Relaxed structures: WIr3

Biaxial strain was applied to WIr3 in the (11-20) plane. Positive strain is tensile. The atoms and the rest of the lattice relaxed, so that the only stress is the imposed one.

WIr3 (P63/mmc), -1.6% biaxial strain in the (11-20) plane, relaxed in r2SCAN (VASP):
{"group": "Cmcm", "cell": {"a": 5.586, "b": 9.407, "c": 4.334}, "sites": [["Ir", "4c", 0, 0.1657, 0.75], ["Ir", "8g", 0.25, 0.4163, 0.75], ["W", "4c", 0, 0.3334, 0.25]]}

WIr3 (P63/mmc), -1.6% biaxial strain in the (11-20) plane, relaxed in PBEsol (VASP):
{"group": "Cmcm", "cell": {"a": 5.559, "b": 9.364, "c": 4.315}, "sites": [["Ir", "4c", 0, 0.1655, 0.75], ["Ir", "8g", 0.25, 0.4163, 0.75], ["W", "4c", 0, 0.3334, 0.25]]}

WIr3 (P63/mmc), -0.8% biaxial strain in the (11-20) plane, relaxed in r2SCAN (VASP):
{"group": "Cmcm", "cell": {"a": 5.551, "b": 9.484, "c": 4.369}, "sites": [["Ir", "4c", 0, 0.1661, 0.75], ["Ir", "8g", 0.2498, 0.0834, 0.25], ["W", "4c", 0, 0.3333, 0.25]]}

WIr3 (P63/mmc), -0.8% biaxial strain in the (11-20) plane, relaxed in PBEsol (VASP):
{"group": "Cmcm", "cell": {"a": 5.525, "b": 9.44, "c": 4.35}, "sites": [["Ir", "4c", 0, 0.166, 0.75], ["Ir", "8g", 0.2496, 0.0834, 0.25], ["W", "4c", 0, 0.3334, 0.25]]}

WIr3 (P63/mmc), +0.8% biaxial strain in the (11-20) plane, relaxed in r2SCAN (VASP):
{"group": "Cmcm", "cell": {"a": 5.492, "b": 9.637, "c": 4.44}, "sites": [["Ir", "4c", 0, 0.1667, 0.75], ["Ir", "8g", 0.2494, 0.083, 0.25], ["W", "4c", 0, 0.3334, 0.25]]}

WIr3 (P63/mmc), +0.8% biaxial strain in the (11-20) plane, relaxed in PBEsol (VASP):
{"group": "Cmcm", "cell": {"a": 5.467, "b": 9.593, "c": 4.42}, "sites": [["Ir", "4c", 0, 0.1665, 0.75], ["Ir", "8g", 0.2493, 0.083, 0.25], ["W", "4c", 0, 0.3334, 0.25]]}

WIr3 (P63/mmc), +1.6% biaxial strain in the (11-20) plane, relaxed in r2SCAN (VASP):
{"group": "Cmcm", "cell": {"a": 5.466, "b": 9.713, "c": 4.475}, "sites": [["Ir", "4c", 0, 0.1669, 0.75], ["Ir", "8g", 0.2493, 0.0829, 0.25], ["W", "4c", 0, 0.3336, 0.25]]}

WIr3 (P63/mmc), +1.6% biaxial strain in the (11-20) plane, relaxed in PBEsol (VASP):
{"group": "Cmcm", "cell": {"a": 5.442, "b": 9.669, "c": 4.455}, "sites": [["Ir", "4c", 0, 0.1668, 0.75], ["Ir", "8g", 0.2492, 0.0828, 0.25], ["W", "4c", 0, 0.3335, 0.25]]}

WIr3 (P63/mmc), +1.6% biaxial strain in the (11-20) plane, other dimensions held, relaxed in r2SCAN (VASP):
{"group": "Cmcm", "cell": {"a": 5.52, "b": 9.713, "c": 4.475}, "sites": [["Ir", "4c", 0, 0.1667, 0.75], ["Ir", "8g", 0.2494, 0.083, 0.25], ["W", "4c", 0, 0.3335, 0.25]]}

WIr3 (P63/mmc), +1.6% biaxial strain in the (11-20) plane, other dimensions held, relaxed in PBEsol (VASP):
{"group": "Cmcm", "cell": {"a": 5.494, "b": 9.669, "c": 4.455}, "sites": [["Ir", "4c", 0, 0.1666, 0.75], ["Ir", "8g", 0.2493, 0.083, 0.25], ["W", "4c", 0, 0.3334, 0.25]]}
